Relaxed structures: MgGa2O4

One point defect at a time was put into MgGa2O4: O vacancy (next to 3 Ga and 1 Mg); Mg vacancy. The perfect cell has 28 atoms. Its lattice was held, and the atoms relaxed.

MgGa2O4 (Imma), relaxed in PBEsol (VASP):
{"group": "Imma", "cell": {"a": 5.826, "b": 5.916, "c": 8.258}, "sites": [["Ga", "4b", 0, 0, 0.5], ["Ga", "4e", 0, 0.25, 0.1353], ["Mg", "4d", 0.25, 0.25, 0.75], ["O", "8h", 0, 0.0096, 0.7378], ["O", "8i", 0.2362, 0.25, 0.5005]]}

A neutral O vacancy (next to 3 Ga and 1 Mg) in MgGa2O4 (Imma), 28-atom cell, relaxed in PBEsol (VASP):
27
Lattice="-5.8257 0 0 0 -5.9165 0 0 0 8.2581" pbc="T T T"
O -1.606 -4.437 0.005
Ga -5.802 -1.479 1.116
O -2.952 -5.853 1.938
O -2.952 -3.022 1.938
Mg -4.386 -4.437 2.091
Mg -1.472 -4.437 2.056
O -0.009 -5.854 2.156
O -0.009 -3.021 2.156
Ga -2.939 -1.479 3.006
Ga -0.012 -5.908 4.148
O -4.445 -4.437 4.123
O -1.397 -4.437 4.102
Ga -0.012 -2.967 4.148
O -4.464 -1.479 4.121
O -1.4 -1.479 4.111
Ga -2.906 -4.437 5.253
O -0.016 -2.913 6.084
O -0.016 -0.045 6.084
Mg -4.401 -1.479 6.192
Mg -1.45 -1.479 6.178
O -2.934 -2.899 6.299
O -2.934 -0.06 6.299
Ga -5.603 -4.437 7.264
Ga -2.858 -2.94 8.245
Ga -2.858 -0.018 8.245
O -4.267 -1.479 8.254
O -1.52 -1.479 8.253

A neutral Mg vacancy in MgGa2O4 (Imma), 28-atom cell, spin-polarized, relaxed in PBEsol (VASP):
{"group": "P2/m", "cell": {"a": 5.826, "b": 5.916, "c": 8.258, "beta": 90.0}, "sites": [["Ga", "2m", 0.243, 0, 0.1229], ["Ga", "2n", 0.2467, 0.5, 0.3848], ["Ga", "4o", 0.2597, 0.2546, 0.7525], ["Mg", "1b", 0, 0.5, 0], ["Mg", "1c", 0, 0, 0.5], ["Mg", "1g", 0.5, 0, 0.5], ["O", "2m", 0.0212, 0, 0.746], ["O", "2m", 0.4892, 0, 0.7503], ["O", "2n", 0.0178, 0.5, 0.7504], ["O", "2n", 0.4864, 0.5, 0.7448], ["O", "4o", 0.2302, 0.2491, 0.9884], ["O", "4o", 0.2507, 0.2403, 0.512]]}
